Relaxed structures: Ge5S2Te3

In Ge5S2Te3, every Ge atom was replaced by Sn or Pb. Each began in the structure of Ge5S2Te3, and the atoms and the lattice relaxed within its symmetry.

Ge5S2Te3 (Cm), relaxed in r2SCAN (our DFT code):
{"group": "Cm", "cell": {"a": 7.772, "b": 4.038, "c": 16.356, "beta": 95.18}, "sites": [["Ge", "2a", 0.0812, 0.5, 0.8065], ["Ge", "2a", 0.1839, 0, 0.5912], ["Ge", "2a", 0.282, 0.5, 0.414], ["Ge", "2a", 0.3851, 0, 0.1983], ["Ge", "2a", 0.4838, 0.5, 0.9839], ["S", "2a", 0.0612, 0.5, 0.5109], ["S", "2a", 0.3611, 0, 0.9037], ["Te", "2a", 0.1367, 0, 0.3117], ["Te", "2a", 0.2358, 0.5, 0.0968], ["Te", "2a", 0.4363, 0.5, 0.7041]]}

Ge5S2Te3 (Cm), relaxed in HSE06 (our DFT code):
{"group": "Cm", "cell": {"a": 7.622, "b": 4.032, "c": 16.387, "beta": 95.61}, "sites": [["Ge", "2a", 0.0837, 0.5, 0.807], ["Ge", "2a", 0.1853, 0, 0.591], ["Ge", "2a", 0.2851, 0.5, 0.4144], ["Ge", "2a", 0.3882, 0, 0.1987], ["Ge", "2a", 0.4852, 0.5, 0.984], ["S", "2a", 0.0575, 0.5, 0.5102], ["S", "2a", 0.3571, 0, 0.9033], ["Te", "2a", 0.1358, 0, 0.3115], ["Te", "2a", 0.2342, 0.5, 0.097], ["Te", "2a", 0.4349, 0.5, 0.7041]]}

Ge5S2Te3 (Cm), relaxed in LDA (CP2K):
{"group": "Cm", "cell": {"a": 7.209, "b": 4.0, "c": 16.209, "beta": 97.16}, "sites": [["Ge", "2a", 0.0921, 0.5, 0.8092], ["Ge", "2a", 0.1902, 0, 0.5913], ["Ge", "2a", 0.2951, 0.5, 0.4178], ["Ge", "2a", 0.3963, 0, 0.2], ["Ge", "2a", 0.4887, 0.5, 0.9829], ["S", "2a", 0.0471, 0.5, 0.5087], ["S", "2a", 0.345, 0, 0.9006], ["Te", "2a", 0.1335, 0, 0.3121], ["Te", "2a", 0.2282, 0.5, 0.095], ["Te", "2a", 0.4307, 0.5, 0.7035]]}

Sn5S2Te3 (Cm), relaxed in HSE06 (our DFT code):
{"group": "Cm", "cell": {"a": 7.804, "b": 4.333, "c": 17.669, "beta": 97.13}, "sites": [["S", "2a", 0.0442, 0.5, 0.5083], ["S", "2a", 0.3425, 0, 0.9013], ["Sn", "2a", 0.0932, 0.5, 0.8087], ["Sn", "2a", 0.1905, 0, 0.5917], ["Sn", "2a", 0.2971, 0.5, 0.4162], ["Sn", "2a", 0.4003, 0, 0.2001], ["Sn", "2a", 0.4904, 0.5, 0.9844], ["Te", "2a", 0.1323, 0, 0.3109], ["Te", "2a", 0.2275, 0.5, 0.096], ["Te", "2a", 0.429, 0.5, 0.7034]]}

Sn5S2Te3 (Cm), relaxed in LDA (CP2K):
{"group": "Cm", "cell": {"a": 7.478, "b": 4.271, "c": 17.392, "beta": 97.89}, "sites": [["S", "2a", 0.0321, 0.5, 0.5072], ["S", "2a", 0.3294, 0, 0.8992], ["Sn", "2a", 0.1041, 0.5, 0.8102], ["Sn", "2a", 0.1992, 0, 0.5924], ["Sn", "2a", 0.3083, 0.5, 0.4186], ["Sn", "2a", 0.4063, 0, 0.2012], ["Sn", "2a", 0.4975, 0.5, 0.984], ["Te", "2a", 0.1264, 0, 0.3115], ["Te", "2a", 0.2204, 0.5, 0.094], ["Te", "2a", 0.4234, 0.5, 0.7028]]}

Pb5S2Te3 (started in C2/m), relaxed in HSE06 (our DFT code):
{"group": "R-3m", "cell": {"a": 4.448, "c": 54.524}, "sites": [["Pb", "3b", 0, 0, 0.5], ["Pb", "6c", 0, 0, 0.0948], ["Pb", "6c", 0, 0, 0.2973], ["S", "6c", 0, 0, 0.3988], ["Te", "3a", 0, 0, 0], ["Te", "6c", 0, 0, 0.2025]]}

Pb5S2Te3 (C2/m), relaxed in LDA (CP2K):
{"group": "C2/m", "cell": {"a": 7.518, "b": 4.342, "c": 17.837, "beta": 98.09}, "sites": [["Pb", "2a", 0, 0, 0], ["Pb", "4i", 0.0942, 0.5, 0.7833], ["Pb", "4i", 0.2028, 0, 0.6085], ["S", "4i", 0.1011, 0, 0.3037], ["Te", "2d", 0, 0.5, 0.5], ["Te", "4i", 0.2028, 0.5, 0.1083]]}

Sn5S2Te3 (C2/m), held on the lattice of Ge5S2Te3, relaxed in r2SCAN (our DFT code):
{"group": "C2/m", "cell": {"a": 7.774, "b": 4.038, "c": 16.354, "beta": 95.17}, "sites": [["S", "4i", 0.1016, 0, 0.3046], ["Sn", "2a", 0, 0, 0], ["Sn", "4i", 0.0907, 0.5, 0.7806], ["Sn", "4i", 0.2043, 0, 0.61], ["Te", "2d", 0, 0.5, 0.5], ["Te", "4i", 0.2043, 0.5, 0.1098]]}

Sn5S2Te3 (C2/m), held on the lattice of Ge5S2Te3, relaxed in PBEsol (our DFT code):
{"group": "C2/m", "cell": {"a": 7.204, "b": 4.022, "c": 16.343, "beta": 97.32}, "sites": [["S", "4i", 0.1015, 0, 0.3048], ["Sn", "2a", 0, 0, 0], ["Sn", "4i", 0.0928, 0.5, 0.7796], ["Sn", "4i", 0.2036, 0, 0.6104], ["Te", "2d", 0, 0.5, 0.5], ["Te", "4i", 0.2036, 0.5, 0.1107]]}

Sn5S2Te3 (C2/m), held on the lattice of Ge5S2Te3, relaxed in HSE06 (our DFT code):
{"group": "C2/m", "cell": {"a": 7.622, "b": 4.032, "c": 16.389, "beta": 95.61}, "sites": [["S", "4i", 0.1017, 0, 0.3046], ["Sn", "2a", 0, 0, 0], ["Sn", "4i", 0.0908, 0.5, 0.7805], ["Sn", "4i", 0.2041, 0, 0.61], ["Te", "2d", 0, 0.5, 0.5], ["Te", "4i", 0.2039, 0.5, 0.1099]]}

Sn5S2Te3 (C2/m), held on the lattice of Ge5S2Te3, relaxed in LDA (CP2K):
{"group": "C2/m", "cell": {"a": 7.208, "b": 4.0, "c": 16.208, "beta": 97.17}, "sites": [["S", "4i", 0.1014, 0, 0.3047], ["Sn", "2a", 0, 0, 0], ["Sn", "4i", 0.0931, 0.5, 0.7802], ["Sn", "4i", 0.2034, 0, 0.61], ["Te", "2d", 0, 0.5, 0.5], ["Te", "4i", 0.2035, 0.5, 0.1104]]}
